Relaxed structures: Mg3RhCu2

One point defect at a time was put into Mg3RhCu2: Mg-on-Cu antisite; O interstitial. The perfect cell has 36 atoms. Its lattice was held, and the atoms relaxed.

Mg3RhCu2 (P-3m1), relaxed in PBEsol:
{"group": "P-3m1", "cell": {"a": 4.375, "c": 5.384}, "sites": [["Cu", "2d", "1/3", "2/3", 0.8178], ["Mg", "1a", 0, 0, 0], ["Mg", "2d", "1/3", "2/3", 0.33], ["Rh", "1b", 0, 0, 0.5]]}

A neutral Mg-on-Cu antisite in Mg3RhCu2 (P-3m1), 36-atom cell, relaxed in r2SCAN:
{"group": "P31m", "cell": {"a": 7.598, "c": 10.794}, "sites": [["Cu", "1a", 0, 0, 0.0909], ["Cu", "2b", "1/3", "2/3", 0.0872], ["Cu", "2b", "1/3", "2/3", 0.5873], ["Cu", "3c", 0, 0.6673, 0.913], ["Cu", "3c", 0, 0.6736, 0.4112], ["Mg", "1a", 0, 0, 0.3266], ["Mg", "1a", 0, 0, 0.5958], ["Mg", "1a", 0, 0, 0.8492], ["Mg", "2b", "1/3", "2/3", 0.3318], ["Mg", "2b", "1/3", "2/3", 0.8333], ["Mg", "3c", 0, 0.3351, 0], ["Mg", "3c", 0, 0.3456, 0.4955], ["Mg", "3c", 0, 0.6492, 0.67], ["Mg", "3c", 0, 0.6654, 0.1659], ["Rh", "3c", 0, 0.3199, 0.749], ["Rh", "3c", 0, 0.3328, 0.248]]}

A neutral Mg-on-Cu antisite in Mg3RhCu2 (P-3m1), 36-atom cell, relaxed in PBEsol:
{"group": "P31m", "cell": {"a": 7.577, "c": 10.768}, "sites": [["Cu", "1a", 0, 0, 0.0932], ["Cu", "2b", "1/3", "2/3", 0.0884], ["Cu", "2b", "1/3", "2/3", 0.5881], ["Cu", "3c", 0, 0.667, 0.9113], ["Cu", "3c", 0, 0.673, 0.4097], ["Mg", "1a", 0, 0, 0.3282], ["Mg", "1a", 0, 0, 0.5984], ["Mg", "1a", 0, 0, 0.8514], ["Mg", "2b", "1/3", "2/3", 0.3324], ["Mg", "2b", "1/3", "2/3", 0.8337], ["Mg", "3c", 0, 0.3352, 0], ["Mg", "3c", 0, 0.3452, 0.4956], ["Mg", "3c", 0, 0.6486, 0.6691], ["Mg", "3c", 0, 0.6652, 0.165], ["Rh", "3c", 0, 0.3193, 0.749], ["Rh", "3c", 0, 0.3324, 0.248]]}

A neutral O interstitial in Mg3RhCu2 (P-3m1), 36-atom cell, relaxed in r2SCAN:
{"group": "C2/m", "cell": {"a": 7.598, "b": 13.16, "c": 10.794, "beta": 90.0}, "sites": [["Cu", "4i", 0.169, 0, 0.8972], ["Cu", "4i", 0.1981, 0, 0.3815], ["Cu", "8j", 0.1613, 0.326, 0.4168], ["Cu", "8j", 0.1645, 0.33, 0.9164], ["Mg", "2b", 0, 0.5, 0], ["Mg", "2d", 0, 0.5, 0.5], ["Mg", "4g", 0, 0.1643, 0], ["Mg", "4h", 0, 0.1571, 0.5], ["Mg", "4i", 0.1641, 0, 0.655], ["Mg", "4i", 0.1739, 0, 0.1509], ["Mg", "8j", 0.161, 0.3277, 0.6716], ["Mg", "8j", 0.1665, 0.3332, 0.1696], ["O", "2c", 0, 0, 0.5], ["Rh", "4i", 0.002, 0.5, 0.2535], ["Rh", "8j", 0.0043, 0.1623, 0.2457]]}

A neutral O interstitial in Mg3RhCu2 (P-3m1), 36-atom cell, relaxed in PBEsol:
37
Lattice="6.562 3.7885 0 6.562 -3.7885 0 0 0 -10.7683" pbc="T T T"
Mg 6.619 -3.673 -10.757
O 7.655 -1.878 -10.758
Mg 8.692 -0.083 -10.757
Mg 4.374 0.016 -10.758
Cu 6.57 1.38 -9.85
Cu 10.854 1.221 -9.848
Cu 2.381 1.167 -9.464
Mg 6.567 -1.249 -9.095
Mg 11.008 -1.203 -8.917
Mg 8.747 2.458 -8.918
Rh 4.38 0.012 -8.1
Rh 6.618 -3.733 -8.02
Rh 8.743 -0.052 -8.02
Mg 4.367 -2.511 -7.191
Mg 6.559 1.286 -7.193
Mg 2.233 1.253 -6.98
Cu 6.544 -1.236 -6.504
Cu 10.974 -1.214 -6.286
Cu 8.738 2.493 -6.288
Mg 6.578 -3.744 -5.373
Mg 4.374 0.016 -5.373
Mg 8.733 -0.012 -5.373
Cu 10.899 1.246 -4.458
Cu 6.572 1.328 -4.461
Cu 2.205 1.269 -4.243
Mg 6.516 -1.22 -3.766
Mg 2.19 -1.253 -3.555
Mg 10.943 -1.246 -3.554
Rh 6.568 -3.704 -2.726
Rh 8.693 -0.023 -2.727
Rh 4.368 0.019 -2.647
Mg 10.865 1.235 -1.828
Mg 6.564 1.362 -1.83
Mg 8.744 -2.507 -1.652
Cu 6.368 -1.135 -1.283
Cu 11.019 -1.189 -0.897
Cu 8.74 2.442 -0.898
